Trigonal C3Si5Ge8 from first principles

C3Si5Ge8 was modelled from Sn3Si5Ge8 (R3m; itself made from SiGe by substitution) by replacing Sn by C.

The DFT code relaxed the cell in r2SCAN, with the DFT code's soft PAW datasets, plane waves to 500 eV, Gaussian smearing of 0.1 eV. A copy was also relaxed with PBEsol.

Computing times, on virtual CPUs of a shared AMD EPYC server
Method | k-points | One run
r2SCAN | 9×9×9 | 3.1 min on 2 CPUs
PBEsol | 9×9×9 | 1.8 min on 2 CPUs
r2SCAN+rVV10 | 9×9×9 | 86 s on 2 CPUs
HSE06 | 9×9×9 | 2.7 min on 16 CPUs
One run is the wall time to compute the 16-atom cell from scratch, at fixed geometry with those k-points, plus any analysis of its bands, orbitals and charges, which differs between methods.

The formation energy's elemental references include diamond-cubic C. The hardness isn't simulated, but is estimated as 0.151 times the shear modulus, by Teter's empirical rule. In tests on known covalent crystals, that was typically within 20% of the measured hardness, and at times 50% off. It leaves out the hardening of real samples by alloying, dopants and other defects.

The crystal is trigonal (R3m). Its primitive cell in POSCAR format:
C3Si5Ge8
1.0
-1.8413 3.1893 0
1.8413 3.1893 0
-1.8413 -1.0631 -24.3135
Si Ge C
5 8 3
Direct
0.9978 0.0045 0.0067
0.3761 0.2478 0.8718
0.1239 0.7522 0.6283
0.5022 0.9956 0.4934
0.25 0.5 0.25
0.3435 0.3131 0.9696
0.722 0.5561 0.8341
0.091 0.8181 0.7271
0.4696 0.0608 0.5912
0.8481 0.3038 0.4557
0.2171 0.5658 0.3486
0.5958 0.8084 0.2125
0.9648 0.0703 0.1055
0.7494 0.5012 0.7519
0.8755 0.249 0.3735
0.6233 0.7534 0.1301

At 0 K, PBEsol finds no imaginary vibration at the zone centre. In r2SCAN it is unstable against its elements.

Property | Method and value
Formation energy (eV/atom) | r2SCAN gives 0.435, PBEsol gives 0.438
Volume per atom (Å³) | r2SCAN gives 17.85, PBEsol gives 17.74
Bulk modulus (GPa) | PBEsol gives 95
Vickers hardness estimate (GPa) | PBEsol gives 9.1

It has no band gap in r2SCAN.